Relaxed structures: CaNiF6

In CaNiF6, every Ca atom was replaced by Sr or Ba. Each began in the structure of CaNiF6, and the atoms and the lattice relaxed within its symmetry.

CaNiF6 (R-3), relaxed in PBEsol+U (our DFT code):
{"group": "R-3", "cell": {"a": 5.093, "c": 13.913}, "sites": [["Ca", "3a", 0, 0, 0], ["F", "18f", 0.0111, 0.29, 0.4257], ["Ni", "3b", 0, 0, 0.5]]}

SrNiF6 (R-3), unstable to distortion according to a learned potential, relaxed in PBEsol+U (our DFT code):
{"group": "R-3", "cell": {"a": 5.155, "c": 14.259}, "sites": [["F", "18f", 0.031, 0.4137, 0.0941], ["Ni", "3b", 0, 0, 0.5], ["Sr", "3a", 0, 0, 0]]}

SrNiF6 (R-3), unstable to distortion according to a learned potential, relaxed in r2SCAN (our DFT code):
{"group": "R-3", "cell": {"a": 5.11, "c": 14.233}, "sites": [["F", "18f", 0.0255, 0.4205, 0.0942], ["Ni", "3b", 0, 0, 0.5], ["Sr", "3a", 0, 0, 0]]}

BaNiF6 (R-3), relaxed in PBEsol+U (our DFT code):
{"group": "R-3", "cell": {"a": 5.19, "c": 14.256}, "sites": [["Ba", "3a", 0, 0, 0], ["F", "18f", 0.0158, 0.4664, 0.0938], ["Ni", "3b", 0, 0, 0.5]]}

SrNiF6 (R-3), held on the lattice of CaNiF6, relaxed in PBEsol (VASP) (doubtful):
{"group": "R-3", "cell": {"a": 5.047, "c": 13.931}, "sites": [["F", "18f", 0.0166, 0.593, 0.0927], ["Ni", "3b", 0, 0, 0.5], ["Sr", "3a", 0, 0, 0]]}

SrNiF6 (R-3), held on the lattice of CaNiF6, relaxed in PBEsol+U (our DFT code):
{"group": "R-3", "cell": {"a": 5.092, "c": 13.917}, "sites": [["F", "18f", 0.0219, 0.4202, 0.0929], ["Ni", "3b", 0, 0, 0.5], ["Sr", "3a", 0, 0, 0]]}

SrNiF6 (R-3), held on the lattice of CaNiF6, relaxed in r2SCAN (our DFT code):
{"group": "R-3", "cell": {"a": 5.032, "c": 13.983}, "sites": [["F", "18f", 0.0171, 0.5908, 0.0933], ["Ni", "3b", 0, 0, 0.5], ["Sr", "3a", 0, 0, 0]]}
